Relaxed structures: Hf2TiN2O

Hydrostatic pressure was applied to Hf2TiN2O. The atoms and the lattice relaxed at each pressure.

Hf2TiN2O (I4/mmm), at 4 GPa, relaxed in PBEsol (VASP):
{"group": "I4/mmm", "cell": {"a": 3.121, "c": 13.1}, "sites": [["Hf", "4e", 0, 0, 0.3339], ["N", "4e", 0, 0, 0.1642], ["O", "2b", 0, 0, 0.5], ["Ti", "2a", 0, 0, 0]]}

Hf2TiN2O (I4/mmm), at 8 GPa, relaxed in PBEsol (VASP):
{"group": "I4/mmm", "cell": {"a": 3.107, "c": 13.043}, "sites": [["Hf", "4e", 0, 0, 0.3339], ["N", "4e", 0, 0, 0.1641], ["O", "2b", 0, 0, 0.5], ["Ti", "2a", 0, 0, 0]]}

Hf2TiN2O (I4/mmm), at 12 GPa, relaxed in PBEsol (VASP):
{"group": "I4/mmm", "cell": {"a": 3.094, "c": 12.989}, "sites": [["Hf", "4e", 0, 0, 0.3339], ["N", "4e", 0, 0, 0.164], ["O", "2b", 0, 0, 0.5], ["Ti", "2a", 0, 0, 0]]}

Hf2TiN2O (I4/mmm), at 16 GPa, relaxed in PBEsol (VASP):
{"group": "I4/mmm", "cell": {"a": 3.081, "c": 12.938}, "sites": [["Hf", "4e", 0, 0, 0.3339], ["N", "4e", 0, 0, 0.1639], ["O", "2b", 0, 0, 0.5], ["Ti", "2a", 0, 0, 0]]}
